Tetragonal LaMn4P4 from first principles

The starting structure is that of LaIr4B4 (P42/n), with Ir replaced by Mn, and B replaced by P.

Method
VASP relaxed the atoms and the lattice in PBE, with PBE PAW potentials (P, Mn_pv, La), a 520 eV cutoff, Gaussian smearing of 0.1 eV and 4×4×6 k-points along the computed cell's own vectors. The spins are collinear and spin–orbit coupling is left out, so no moment has an orbital part. An atom's moment is the part within a sphere round it, so the atoms' moments needn't add up to the cell's.

Computing times, on virtual CPUs of a shared Intel Xeon server
Method | k-points | Work | Runs | Total CPU time
PBE (VASP) | 4×4×6 | 1 cell of 18 atoms, relaxed | 5 | 2.6 h
A total includes any relaxation, mostly from another method's geometry, and further runs for band edges, spin states, other properties or references, whose cells and meshes can differ.

The PBE formation energy is against the pure elements, each relaxed by the same method, and has no fitted corrections. In a test on known compounds, such values lay typically 0.05 eV per atom from measured enthalpies, and over 0.18 in one case of ten. It doesn't show whether the crystal is stable against other compounds.

Results
Property | Method and value
Net spin moment of the 18-atom cell | PBE gives 0.00 μB
Formation energy | PBE gives −0.678 eV/atom
Volume | PBE gives 14.17 Å³ per atom

In PBE the state given has no atom with a moment of 0.1 μB or more, and no gap or one of under 0.1 eV. Its spins started with sizes of 4 μB on Mn. The crystal was first relaxed from a start with parallel spins, and two other patterns of signs were then tried at that geometry. Both ended with much the same moments as the first. An order that wasn't tried may lie lower. The relaxation kept the symmetry of the atoms and their starting spins. Any distortions of under 0.02 Å were then averaged out. The crystal started in the space group P42/n and ended in I4/m.

Structure
The crystal is tetragonal, I4/m (No. 87), with a = 7.840 Å, c = 4.149 Å. These and the sites are of the conventional cell, and the computed one has 18 atoms.

Element | Site | Position | Spin moment in PBE (μB)
P | 8h | 0.2919, 0.1628, 0 | 0.00
Mn | 8h | 0.1045, 0.3793, 0 | 0.00
La | 2b | 0, 0, 1/2 | 0.00